LaAu2Zn2B (P4/mmm)

This crystal was built from LaRh2Zn2B (P4/mmm) by replacing Rh by Au.

Method
Our DFT code relaxed the cell in r2SCAN, with our DFT code's soft PAW datasets, plane waves to 500 eV, Gaussian smearing of 0.1 eV. A copy was also relaxed with the hybrid HSE06 (our DFT code).

Computing times, on virtual CPUs of a shared AMD EPYC server
Method | k-points | One run
r2SCAN (our DFT code) | 10×10×7 | 51 s on 1 CPU
LAK (VASP) | 10×10×7 | not given
HSE06 (our DFT code) | 8×8×6 | 37 s on 6 CPUs
HSE12s (our DFT code) | 8×8×6 | 40 s on 6 CPUs
One run is the wall time to compute the 6-atom cell from scratch, at fixed geometry with those k-points, plus any analysis of its bands, orbitals and charges, which differs between methods.

A machine-learned potential finds that this structure, once disturbed, distorts and gains at least 20 meV per atom. The plasma energy is the unscreened one, from the bands' slopes on the Fermi surface, which was sampled on a fine grid of its own, and not on the k-mesh. It is not the plasmon's energy, which is shifted by transitions between bands. Among metals that have been measured, Drude fits to optical data mostly come within 10% of such values for simple and noble metals. They are up to about 40% lower for transition metals and their compounds, and lower still for strongly correlated ones. The mean over directions is a root mean square, and can be far from the value in any one direction: here the values in the basal plane and along c differ by a factor of up to 1.7. Spin-orbit coupling can matter with Au: in tests on metals with 5d elements, it lowered the plasma energy by 5% typically and 17% at most. The product ρλ of resistivity and mean free path follows from the Fermi surface alone, which was sampled on a fine grid of its own, and not on the k-mesh. It assumes one mean free path λ for all electrons, and gives neither ρ nor λ by itself. The smaller it is, the less resistivity a thin film's or wire's surfaces add. As a guide to real films it is rough: among metals that have been measured, fits to resistivity against thickness match it for some, and are larger for most, at times tenfold. The mean over directions is a harmonic one, and can be far from the value in any one direction: here the values in the basal plane and along c differ by a factor of up to 2.9. Spin-orbit coupling can matter with Au: in tests on W and Pt, it raised ρλ by 10 to 25%. HSE06 tends to make a metal's bands too wide and its moments too large, so a GGA is often nearer to measurement.

Properties
Property | r2SCAN | HSE06
Formation energy (eV/atom) | −0.242 | −0.225
Volume per atom (Å³) | 18.16 | 18.31
Drude plasma energy (mean over directions), in eV | 4.06 | n/a
Resistivity times mean free path, ρλ (mean over directions), in 10⁻¹⁶ Ω m² | 15.2 | n/a

It has no band gap in r2SCAN. It has none in HSE06 or HSE12s either.

Stability
At 0 K, PBEsol in our DFT code finds it unstable, with imaginary vibration at the zone centre (down to 69i cm⁻¹).

Structure
The crystal is tetragonal (P4/mmm). Its primitive cell in POSCAR format:
LaAu2Zn2B
1.0
4.4056 0 0
0 4.4056 0
0 0 5.6126
B Zn Au La
1 2 2 1
Direct
0 0 0.5
0.5 0.5 0.22
0.5 0.5 0.78
0 0.5 0.5
0.5 0 0.5
0 0 0